Computed properties of In3Al3P2As4 (Cm)

The starting structure is that of InAs (F-43m), with 1/3 of the As replaced by P and 1/2 of the In replaced by Al in one ordered arrangement.

How was it computed?
VASP relaxed the cell in PBEsol, with PBE PAW potentials (Al, P, As, In_d), a 450 eV cutoff, Gaussian smearing of 0.02 eV. That geometry also served for the hybrid HSE06@PBE (GPAW). A copy was also relaxed with the machine-learned potential PET-OMat-S.

Computing times, on virtual CPUs of a shared server
Method | k-points | One run
PBEsol (VASP) | 7×7×7 | not given
HSE06@PBE (GPAW) | 4×4×4 | 24 min on 8 CPUs
PET-OMat-S | n/a | under 1 s on 1 CPU
One run is the wall time to compute the 12-atom cell from scratch, at fixed geometry with those k-points, plus any analysis of its bands, orbitals and charges, which differs between methods.

The formation energy's elemental references include orthorhombic P.

Where are the atoms?
data_In3Al3P2As4
_symmetry_space_group_name_H-M 'Cm'
_symmetry_Int_Tables_number 8
_cell_length_a 13.637
_cell_length_b 4.104
_cell_length_c 11.619
_cell_angle_alpha 90
_cell_angle_beta 115.23
_cell_angle_gamma 90
loop_
_atom_site_label
_atom_site_fract_x
_atom_site_fract_y
_atom_site_fract_z
Al1 0.8315 0 0.5394
Al2 0.4976 0 0.3771
Al3 0.1654 0 0.2178
P1 0.3362 0 0.6515
P2 0.6718 0 0.8295
As1 0.008 0 0.0089
As2 0.9919 0 0.4921
As3 0.6625 0 0.3377
As4 0.3297 0 0.1812
In1 0.5022 0 0.8673
In2 0.8313 0 0.0448
In3 0.1719 0 0.7027

What does the calculation predict?
Property | PBEsol | HSE06@PBE | PET-OMat-S
Band gap (eV) | 0.88 | 1.65 | n/a
Formation energy (eV/atom) | −0.316 | n/a | −0.354
Volume per atom (Å³) | 24.51 | n/a | 25.37
Bulk modulus (GPa) | n/a | n/a | 60

In PBEsol the gap is direct; the valence edge is mainly As p; the conduction edge is mainly As s and In s. The tight-binding model GFN1-xTB has no result, as it failed a test of convergence.

What is known of its stability?
At 0 K, PET-OMat-S finds no imaginary vibration in a supercell of 24 atoms.